Relaxed structures: Ti2GaSeS2

Films of Ti2GaSeS2 with (100) faces were cut to different thicknesses. Each has the bulk's composition, and bare surfaces. Indices refer to the conventional cell of the ordered crystal (C2). The in-plane lattice was held at the bulk's, and all atoms relaxed.

The (100) surface of Ti2GaSeS2 (C2), 3.5 Å film, relaxed in PBEsol (VASP):
6
Lattice="4.6442 0 0 0 5.927 0 0 0 15.3853" pbc="T T F"
S 2.462 4.592 6.19
Ti 0.157 4.278 6.854
Ga 3.553 0.935 7.693
Se 1.231 2.069 7.693
Ti 2.305 4.278 8.532
S 0 4.592 9.195

The (100) surface of Ti2GaSeS2 (C2), 7.1 Å film, relaxed in PBEsol (VASP):
12
Lattice="4.6442 0 0 0 5.927 0 0 0 18.9222" pbc="T T F"
S 2.514 4.517 6.368
Ti 0.225 4.409 6.893
Ga 3.315 0.795 7.504
Se 1.107 2.093 7.596
Ti 2.467 4.014 8.856
S 0.214 4.916 9.125
S 3.479 1.953 9.797
Ti 1.226 1.05 10.067
Se 2.586 5.057 11.327
Ga 0.378 3.758 11.418
Ti 3.467 1.446 12.03
S 1.179 1.553 12.555

The (100) surface of Ti2GaSeS2 (C2), 10.6 Å film, relaxed in PBEsol (VASP):
18
Lattice="4.6442 0 0 0 5.927 0 0 0 22.4591" pbc="T T F"
Ga 3.253 2.003 6.2
S 2.587 4.622 6.465
Ti 0.294 4.065 6.857
Se 1.214 1.879 7.691
Ti 2.458 3.799 8.819
S 0.188 4.851 8.975
S 3.539 1.753 9.938
Ti 1.264 0.97 10.143
Ga 0.14 3.504 11.23
Se 2.462 4.915 11.23
Ti 3.66 0.97 12.316
S 1.384 1.753 12.521
S 0.091 4.851 13.484
Ti 2.465 3.799 13.64
Se 3.71 1.879 14.768
Ti 4.629 4.065 15.602
S 2.337 4.622 15.994
Ga 1.67 2.003 16.259

The (100) surface of Ti2GaSeS2 (C2), 14.1 Å film, relaxed in PBEsol (VASP):
24
Lattice="4.6442 0 0 0 5.927 0 0 0 25.996" pbc="T T F"
Se 4.205 1.129 6.248
S 2.268 3.792 6.929
Ga 2.095 0.864 7.554
Ti 0.075 3.044 7.732
S 0.006 5.135 9.125
Ti 2.301 4.258 9.191
S 3.553 2.192 9.751
Ti 1.24 1.381 10.029
Ga 4.455 4.186 11.391
Se 2.282 5.531 11.429
Ti 3.74 1.565 12.194
S 1.456 2.485 12.302
S 0.054 5.448 13.694
Ti 2.414 4.528 13.802
Ga 1.699 1.222 14.605
Se 3.873 2.568 14.567
Ti 0.27 4.344 15.967
S 2.601 5.156 16.245
Ti 3.854 1.295 16.805
S 1.504 2.171 16.871
Ti 1.435 0.08 18.264
Ga 4.06 3.828 18.442
S 3.886 0.829 19.067
Se 1.949 4.093 19.748
